Computed properties of Fe2Co3Mn3 (R-3m)

Fe2Co3Mn3 was modelled from Fe2Co3Ni3 (R-3m; itself made from Ni3Fe by substitution) by replacing Ni by Mn.

The geometry is from PBEsol (VASP, 500 eV cutoff) under symmetry constraints. Values from the machine-learned potential SevenNet-0 follow a separate relaxation.

Computing times, on virtual CPUs of a shared server
Method | k-points | One run
PBEsol (VASP) | 11×11×11 | 2.4 min on 12 CPUs
SevenNet-0 | n/a | under 1 s on 1 CPU
One run is the wall time to compute the 8-atom cell from scratch, at fixed geometry with those k-points, plus any analysis of its bands, orbitals and charges, which differs between methods.

The density of states is a broadened average over interpolated bands, and can be 20% or more from the value at the Fermi level itself. The formation energy's elemental references include antiferromagnetic fcc Mn. The spins were started parallel, and another order may lie lower.

Property | PBEsol | SevenNet-0
Formation energy (eV/atom) | 0.107 | 0.032
Spin moment per atom (μB) | 1.83 | n/a
Volume per atom (Å³) | 10.83 | 11.07
Density of states at E_F (states/eV per atom) | 1.43 | n/a

It has no band gap in PBEsol, and the states at the Fermi level are mainly Mn d, Co d and Fe d.

At 0 K, SevenNet-0 finds it unstable against strain. In PBEsol it is unstable against its elements.

The crystal is trigonal (R-3m). Its primitive cell in POSCAR format:
Fe2Co3Mn3
1.0
3.9328 0 0
-1.9664 -3.4059 0
0 2.2706 -6.4691
Fe Co Mn
2 3 3
Direct
0.7501 0.5002 0.2503
0.2499 0.4998 0.7497
0.6249 0.2499 0.8748
0.3751 0.7501 0.1252
0.5 0 0.5
0 0 0
0.1258 0.2516 0.3774
0.8742 0.7484 0.6226